Trigonal SrAg2ZrSn2 from first principles

The starting structure is that of SmAuSn (F-43m), with Sm replaced by equal parts of Sr and Zr and Au replaced by Ag in one ordered arrangement.

Structure relaxed by PBEsol in the program ABINIT. Relaxed separately: the machine-learned potential MACE-MPA-0 and rev-vdW-DF2 (VASP).

Computing times, on virtual CPUs of a shared server
Method | k-points | One run
PBEsol (ABINIT) | 9×9×9 | 4.5 min on 16 CPUs
rev-vdW-DF2 (VASP) | 9×9×9 | not given
TPSS (VASP) | 9×9×9 | not given
MACE-MPA-0 | n/a | under 1 s on 1 CPU
One run is the wall time to compute the 6-atom cell from scratch, at fixed geometry with those k-points, plus any analysis of its bands, orbitals and charges, which differs between methods.

The density of states is a broadened average over interpolated bands, and can be 20% or more from the value at the Fermi level itself. The k-mesh alone can make changes of about 3% in the density of states, so its trend here is hardly resolved.

The crystal is trigonal, R3m (No. 160, hexagonal axes), with a = 4.632 Å, c = 24.096 Å. Its sites are Sr 3a (0, 0, 0.2531); Zr 3a (0, 0, 0.7516); Ag 3a (0, 0, 0.3794), 3a (0, 0, 0.8653); Sn 3a (0, 0, 0.0075), 3a (0, 0, 0.4932).

At 0 K, local-orbital AM05 in the program SIESTA finds no imaginary vibration at the zone centre.

Formation energy (eV/atom): PBEsol gives −0.347, MACE-MPA-0 gives −0.293, rev-vdW-DF2 gives −0.324
Volume per atom (Å³): PBEsol gives 24.87, MACE-MPA-0 gives 25.98, rev-vdW-DF2 gives 25.56
Bulk modulus (GPa): MACE-MPA-0 gives 64
Density of states at E_F (states/eV per atom): PBEsol gives 0.20, rev-vdW-DF2 gives 0.21
Highest phonon at Γ (cm⁻¹): MACE-MPA-0 gives 160

It has no band gap in PBEsol.